Relaxed structures: BaTiO3

In BaTiO3, every Ti atom was replaced by Zr, Sn or Pb. Each began in the structure of BaTiO3, and the atoms and the lattice relaxed within its symmetry.

BaZrO3 (Pm-3m), relaxed in MS2 (VASP):
{"group": "Pm-3m", "cell": {"a": 4.199}, "sites": [["Ba", "1b", 0.5, 0.5, 0.5], ["O", "3d", 0, 0, 0.5], ["Zr", "1a", 0, 0, 0]]}

BaSnO3 (started in Pm-3m), relaxed in MS2 (VASP):
{"group": "P4/mmm", "cell": {"a": 4.129, "c": 4.126}, "sites": [["Ba", "1d", 0.5, 0.5, 0.5], ["O", "1b", 0, 0, 0.5], ["O", "2f", 0, 0.5, 0], ["Sn", "1a", 0, 0, 0]]}

BaPbO3 (Pm-3m), unstable to distortion according to a learned potential, relaxed in PBEsol (VASP):
{"group": "Pm-3m", "cell": {"a": 4.285}, "sites": [["Ba", "1b", 0.5, 0.5, 0.5], ["O", "3d", 0, 0, 0.5], ["Pb", "1a", 0, 0, 0]]}

BaPbO3 (Pm-3m), unstable to distortion according to a learned potential, relaxed in MS2 (VASP):
{"group": "Pm-3m", "cell": {"a": 4.306}, "sites": [["Ba", "1b", 0.5, 0.5, 0.5], ["O", "3d", 0, 0, 0.5], ["Pb", "1a", 0, 0, 0]]}

BaSnO3 (P4/mmm), held on the lattice of BaTiO3, relaxed in PBEsol (VASP):
{"group": "P4/mmm", "cell": {"a": 3.959, "c": 4.036}, "sites": [["Ba", "1d", 0.5, 0.5, 0.5], ["O", "1b", 0, 0, 0.5], ["O", "2f", 0, 0.5, 0], ["Sn", "1a", 0, 0, 0]]}

BaSnO3 (P4/mmm), held on the lattice of BaTiO3, relaxed in MS2 (VASP):
{"group": "P4/mmm", "cell": {"a": 3.994, "c": 3.99}, "sites": [["Ba", "1d", 0.5, 0.5, 0.5], ["O", "1b", 0, 0, 0.5], ["O", "2f", 0, 0.5, 0], ["Sn", "1a", 0, 0, 0]]}
